Relaxed structures: Ga4AlAs5

One point defect at a time was put into Ga4AlAs5: As vacancy (site 1 of 5); As vacancy (site 3 of 5); As interstitial. The perfect cell has 30 atoms. Its lattice was held, and the atoms relaxed.

A neutral As vacancy (site 1 of 5) in Ga4AlAs5 (Cm), 30-atom cell, relaxed in PBE (GPAW):
29
Lattice="6.7552 -6.119 -0.0037 6.7552 6.119 -0.0037 -4.9176 0 8.6791" pbc="T T T"
Ga 13.449 0.028 0.032
Ga 6.693 2.012 0.035
As 7.328 4.079 1.3
As 7.357 -4.052 1.367
As 7.357 -0.027 1.367
Ga 3.054 -2.04 1.743
Ga 9.836 0.006 1.696
Ga 3.081 2.034 1.699
As 3.704 -4.062 3.05
As 3.704 -0.018 3.05
As 3.622 4.079 3.047
Ga 6.107 4.079 3.481
Ga 6.168 -3.889 3.62
Ga 6.168 -0.19 3.62
As -0.015 0.035 4.776
As 6.74 2.005 4.773
Al 2.433 -4.057 5.192
Al 2.433 -0.022 5.192
Al 2.48 4.079 5.258
As 3.149 -2.04 6.453
Ga 5.722 -2.04 6.549
As 9.769 0.023 6.515
As 3.014 2.017 6.519
Ga 5.521 2.061 6.948
Ga -1.234 -0.021 6.951
As 6.103 -0.046 8.159
As -0.652 2.086 8.162
As -0.593 -2.04 8.257
Ga 1.912 -2.04 8.658

A neutral As vacancy (site 3 of 5) in Ga4AlAs5 (Cm), 30-atom cell, spin-polarized, relaxed in PBE (GPAW):
29
Lattice="6.7552 -6.119 -0.0037 6.7552 6.119 -0.0037 -4.9176 0 8.6791" pbc="T T T"
Ga 6.767 -2.042 0.003
Ga 0.011 0.002 0.007
As 7.338 0.06 1.222
As 7.338 4.019 1.222
As 7.392 -4.079 1.29
Ga 3.134 2.04 1.712
Ga 3.008 -2.011 1.797
Ga 9.763 -0.028 1.794
As 3.647 -4.079 3.062
As 3.671 0.042 3.115
As 3.671 4.037 3.115
Ga 6.156 0.007 3.439
Ga 6.156 4.073 3.439
Ga 6.127 -4.079 3.462
As 6.78 -2.061 4.773
As 0.025 0.021 4.777
As 6.717 2.04 4.79
Al 2.428 -4.079 5.233
Al 2.451 0.221 5.305
Al 2.451 3.859 5.305
As 3.026 -1.961 6.476
As 3.026 6.04 6.476
Ga 5.487 -2.067 6.928
Ga -1.268 0.027 6.932
Ga 5.571 2.04 7.035
As -0.532 2.04 8.204
As -0.659 -1.989 8.298
As 6.096 -0.051 8.295
Ga 2.07 2.04 8.254

A neutral As interstitial in Ga4AlAs5 (Cm), 30-atom cell, relaxed in PBE (GPAW):
31
Lattice="6.7552 -6.119 -0.0037 6.7552 6.119 -0.0037 -4.9176 0 8.6791" pbc="T T T"
Ga 6.829 -2.042 0.031
Ga 0.146 -0.087 0.061
Ga 6.704 2.005 0.144
As 7.34 -4.106 1.325
As 7.479 4.016 1.346
As 7.403 -0.038 1.4
Ga 9.908 0.003 1.699
Ga 3.162 -2.086 1.811
Ga 2.995 2.02 1.781
As 3.705 4.069 2.995
As 3.751 -4.131 3.078
As 3.634 0.014 3.086
Ga 6.186 -4.097 3.519
Ga 6.06 0.018 3.5
Ga 6.144 4.043 3.458
As 6.713 -1.975 4.745
As 6.844 2.029 4.738
As 0.019 -0.082 4.757
Al 2.436 4.287 5.077
Al 2.515 -4.148 5.213
Al 2.455 -0.108 5.247
As 1.867 2.231 6.169
As 3.095 -2.147 6.511
As -3.608 -0.006 6.54
Ga -1.158 -0.012 6.947
Ga 5.571 -2.063 6.966
Ga 5.881 2.077 6.999
As 3.718 1.036 7.241
As -0.53 -1.993 8.316
As 6.335 -0.07 8.277
As -0.663 2.011 8.324
